Relaxed structures from a DFT study of Ge (Fd-3m) with Al on 0.781% of the Ge sites (3.4×10²⁰ cm⁻³); periodic array of neutral dopants, at the undoped r2SCAN lattice

They can include metastable forms, forms that only their symmetry keeps from distorting, and reference structures, such as a clean host or a free molecule. Many lattices were held, and may come from another functional.

A doped cell (1 Al and 127 Ge atoms), relaxed in r2SCAN on the undoped crystal's lattice:
128
Lattice="0 11.353 11.353 11.353 0 11.353 11.353 11.353 0" pbc="T T T"
Ge 0.708 0.69 0.708
Ge 3.543 3.544 0.706
Ge 6.389 6.391 0.706
Ge 9.244 9.226 0.708
Ge 3.548 0.708 3.548
Ge 0.706 3.544 3.543
Ge 3.548 6.386 3.548
Ge 9.226 6.386 3.548
Ge 6.389 9.228 3.543
Ge 12.064 9.223 3.544
Ge 9.224 12.063 3.54
Ge 6.389 3.544 3.553
Ge 4.968 4.966 4.968
Ge 7.802 7.803 4.964
Ge 10.643 10.644 4.963
Ge 13.484 13.485 4.964
Ge 6.388 0.69 6.388
Ge 3.553 3.544 6.389
Ge 9.244 3.546 6.388
Ge 0.706 6.391 6.389
Ge 6.389 6.381 6.389
Ge 12.064 6.382 6.385
Ge 3.543 9.228 6.389
Ge 9.225 9.221 6.383
Ge 14.905 9.223 6.385
Ge 6.383 12.063 6.383
Ge 12.066 12.062 6.383
Ge 9.223 14.904 6.383
Ge 7.806 4.955 7.806
Ge 4.964 7.803 7.802
Ge 10.643 7.801 7.806
Ge 7.803 10.641 7.803
Ge 13.486 10.644 7.806
Ge 10.646 13.484 7.803
Ge 16.332 13.481 7.806
Ge 13.484 16.322 7.802
Al 9.224 0.71 9.224
Ge 6.388 3.546 9.244
Ge 12.061 3.546 9.204
Ge 3.548 6.386 9.226
Ge 9.224 6.378 9.224
Ge 14.901 6.386 9.222
Ge 0.708 9.226 9.244
Ge 6.383 9.221 9.225
Ge 12.066 9.221 9.223
Ge 17.741 9.226 9.204
Ge 3.54 12.063 9.224
Ge 9.224 12.063 9.224
Ge 14.909 12.063 9.224
Ge 6.383 14.904 9.223
Ge 12.066 14.904 9.225
Ge 9.224 17.747 9.224
Ge 10.643 4.955 10.643
Ge 7.806 7.801 10.643
Ge 13.484 7.803 10.647
Ge 4.963 10.644 10.643
Ge 10.646 10.641 10.646
Ge 16.332 10.644 10.643
Ge 7.803 13.484 10.646
Ge 13.486 13.481 10.643
Ge 19.164 13.476 10.638
Ge 10.643 16.324 10.643
Ge 16.317 16.323 10.637
Ge 13.485 19.155 10.637
Ge 9.204 3.546 12.061
Ge 6.385 6.382 12.064
Ge 12.059 6.381 12.059
Ge 3.544 9.223 12.064
Ge 9.223 9.221 12.066
Ge 14.906 9.228 12.059
Ge 6.383 12.062 12.066
Ge 12.066 12.063 12.066
Ge 17.741 12.083 12.061
Ge 9.225 14.904 12.066
Ge 14.905 14.902 12.064
Ge 12.064 17.743 12.064
Ge 13.481 4.966 13.481
Ge 10.647 7.803 13.484
Ge 16.321 7.806 13.481
Ge 7.806 10.644 13.486
Ge 13.484 10.64 13.484
Ge 19.159 10.644 13.469
Ge 4.964 13.485 13.484
Ge 10.643 13.481 13.486
Ge 16.317 13.475 13.485
Ge 21.995 13.481 13.469
Ge 7.802 16.322 13.484
Ge 13.48 16.319 13.48
Ge 19.165 16.323 13.485
Ge 10.637 19.155 13.485
Ge 16.321 19.159 13.48
Ge 13.485 22.003 13.485
Ge 9.222 6.386 14.901
Ge 6.385 9.223 14.905
Ge 12.059 9.228 14.906
Ge 9.224 12.063 14.909
Ge 14.901 12.065 14.901
Ge 12.064 14.902 14.905
Ge 17.738 14.902 14.897
Ge 14.901 17.739 14.901
Ge 13.481 7.806 16.321
Ge 10.643 10.644 16.332
Ge 16.317 10.64 16.317
Ge 7.806 13.481 16.332
Ge 13.485 13.475 16.317
Ge 19.159 13.481 16.315
Ge 10.637 16.323 16.317
Ge 16.321 16.319 16.321
Ge 22 16.322 16.317
Ge 13.48 19.159 16.321
Ge 19.165 19.155 16.317
Ge 16.317 22.003 16.317
Ge 9.204 9.226 17.741
Ge 12.061 12.083 17.741
Ge 14.897 14.902 17.738
Ge 17.738 17.743 17.738
Ge 13.469 10.644 19.159
Ge 10.638 13.476 19.164
Ge 16.315 13.481 19.159
Ge 13.485 16.323 19.165
Ge 19.159 16.324 19.159
Ge 16.317 19.155 19.165
Ge 21.995 19.17 19.159
Ge 19.164 22.002 19.164
Ge 13.469 13.481 21.995
Ge 16.317 16.322 22
Ge 19.159 19.17 21.995
Ge 21.991 22.002 21.991
